Relaxed structures: TiCrC2

One point defect at a time was put into TiCrC2: Ti vacancy; Cr vacancy; C interstitial. The perfect cell has 28 atoms. Its lattice was held, and the atoms relaxed.

A neutral Ti vacancy in TiCrC2 (R-3m), 28-atom cell, spin-polarized, relaxed in PBEsol (VASP):
{"group": "R-3", "cell": {"a": 7.752, "c": 14.426}, "sites": [["C", "6c", 0, 0, 0.2547], ["C", "18f", 0.0432, 0.2369, 0.9212], ["C", "18f", 0.0471, 0.2338, 0.4119], ["Cr", "3a", 0, 0, 0], ["Cr", "18f", 0.0623, 0.23, 0.6609], ["Ti", "18f", 0.0506, 0.2428, 0.1686]]}

A neutral C interstitial in TiCrC2 (R-3m), 28-atom cell, relaxed in PBEsol (VASP):
{"group": "R3", "cell": {"a": 7.752, "c": 14.426}, "sites": [["C", "3a", 0, 0, 0.2537], ["C", "3a", 0, 0, 0.7356], ["C", "3a", 0, 0, 0.9086], ["C", "9b", 0.044, 0.2134, 0.92], ["C", "9b", 0.0453, 0.2355, 0.4091], ["C", "9b", 0.1406, 0.7113, 0.7483], ["C", "9b", 0.1435, 0.714, 0.2522], ["Cr", "3a", 0, 0, 0.034], ["Cr", "9b", 0.0428, 0.2364, 0.6616], ["Cr", "9b", 0.1511, 0.7149, 0.9983], ["Ti", "3a", 0, 0, 0.498], ["Ti", "9b", 0.0444, 0.2411, 0.1703], ["Ti", "9b", 0.1381, 0.7186, 0.4889]]}
